Mo2CSi (Imm2)

This crystal was built from W2CSi (Imm2; itself made from WC by substitution) by replacing W by Mo.

We optimised the atoms and lattice with plane-wave r2SCAN in our DFT code, keeping the symmetry. For comparison we relaxed it with the hybrid HSE06 (our DFT code).

Computing times, on virtual CPUs of a shared AMD EPYC server
Method | k-points | One run
r2SCAN (our DFT code) | 14×14×14 | 98 s on 1 CPU
r2SCAN+rVV10+SOC (our DFT code) | 14×14×14 | 1.7 min on 2 CPUs
HSE06 (our DFT code) | 11×11×11 | 47 s on 6 CPUs
HSE03 (our DFT code) | 11×11×11 | 48 s on 6 CPUs
One run is the wall time to compute the 4-atom cell from scratch, at fixed geometry with those k-points, plus any analysis of its bands, orbitals and charges, which differs between methods.

The formation energy's elemental references include diamond-cubic C. The plasma energy is the unscreened one, from the bands' slopes on the Fermi surface, which was sampled on a fine grid of its own, and not on the k-mesh. It is not the plasmon's energy, which is shifted by transitions between bands. Among metals that have been measured, Drude fits to optical data mostly come within 10% of such values for simple and noble metals. They are up to about 40% lower for transition metals and their compounds, and lower still for strongly correlated ones. The mean over directions is a root mean square. The resistivity is only the part that phonons cause in a perfect, ordered crystal, by the Boltzmann equation with harmonic phonons and no thermal expansion. In tests, half of 74 compounds measured 1.1 to 2 times r2SCAN's value, or 1.2 to 2.1 times PBEsol's, in part from their defects. A quarter measured more, carbides often several times as much, and a few about a third less than was computed. With a mean free path under about 3 nm a real metal's resistivity begins to saturate. That is left out, and may be why PBEsol puts titanium's and vanadium's about 25% high. Vanadium's is 60% high in r2SCAN, which makes its coupling too strong. The mean over directions is the inverse of the mean conductivity, and is near a polycrystal's value. HSE06 tends to make a metal's bands too wide and its moments too large, so a GGA is often nearer to measurement.

Property | r2SCAN | HSE06
Formation energy (eV/atom) | 0.068 | 0.085
Volume per atom (Å³) | 11.96 | 11.75
Resistivity from phonons at 300 K (mean over directions), in μΩ cm | 45.2 | n/a
Drude plasma energy (mean over directions), in eV | 4.66 | n/a

It has no band gap in r2SCAN, and the states at the Fermi level are mainly Mo d. It has none in HSE06 or HSE03 either. VdW-DF2 in the program VASP disagrees on the formation energy, giving 0.274 eV/atom.

At 0 K, r2SCAN finds no imaginary vibration in a supercell of 500 atoms. In r2SCAN it is unstable against its elements.

The crystal is orthorhombic (Imm2). Its primitive cell in fractional coordinates:
a, b, c = 4.448, 4.448, 4.448 Å; α, β, γ = 140.81°, 75.62°, 118.25°
C 0.2454 0.2454 0
Si 0.952 0.452 0.5
Mo 0.2875 0.9846 0.3029
Mo 0.6817 0.9846 0.6971